Cubic TiMo4Cu from first principles

This crystal was derived from TiCo4Cu (F-43m) by replacing Co by Mo.

PBEsol: plane-wave DFT (our DFT code), gave the structure
HSE06: hybrid DFT (VASP), at the PBEsol geometry
MACE-MPA-0: machine-learned potential, relaxed for itself

Computing times, on virtual CPUs of a shared AMD EPYC server
Method | k-points | One run
PBEsol (our DFT code) | 9×9×9 | 22 s on 1 CPU
r2SCAN (our DFT code) | 9×9×9 | 31 s on 1 CPU
r2SCAN-L (VASP) | 9×9×9 | not given
HSE06 (VASP) | 8×8×8 | not given
MACE-MPA-0 | n/a | under 1 s on 1 CPU
One run is the wall time to compute the 6-atom cell from scratch, at fixed geometry with those k-points, plus any analysis of its bands, orbitals and charges, which differs between methods. HSE06 (VASP) takes its exact exchange from every second k-point along each axis.

HSE06 tends to make a metal's bands too wide and its moments too large, so a GGA is often nearer to measurement. The density of states is a broadened average over interpolated bands, and can be 20% or more from the value at the Fermi level itself.

The crystal is cubic (F-43m). Its primitive cell in JSON:
{"lattice_angstrom": [[0.0, 3.6299, 3.6299], [3.6299, 0.0, 3.6299], [3.6299, 3.6299, 0.0]], "species": ["Ti", "Mo", "Mo", "Mo", "Mo", "Cu"], "fractional": [[0.0, 0.0, 0.0], [0.3755, 0.8735, 0.3755], [0.3755, 0.3755, 0.8735], [0.3755, 0.3755, 0.3755], [0.8735, 0.3755, 0.3755], [0.75, 0.75, 0.75]]}

Property | PBEsol | HSE06 | MACE-MPA-0
Formation energy (eV/atom) | 0.399 | n/a | 0.350
Volume per atom (Å³) | 15.94 | n/a | 16.03
Bulk modulus (GPa) | 196 | n/a | 154
Density of states at E_F (states/eV per atom) | 1.25 | 0.87 | n/a
Shear modulus (GPa) | 62 | n/a | 60

It has no band gap in PBEsol, and the states at the Fermi level are mainly Mo d and Ti d. It has none in HSE06 either. The hybrid HSE06 in our DFT code has no result, as its electronic state failed the program's own checks.

At 0 K, PBEsol finds no imaginary vibration at the zone centre, though MACE-MPA-0 finds it unstable, with imaginary vibration in a supercell of 48 atoms (down to 25i cm⁻¹). In PBEsol it is unstable against its elements.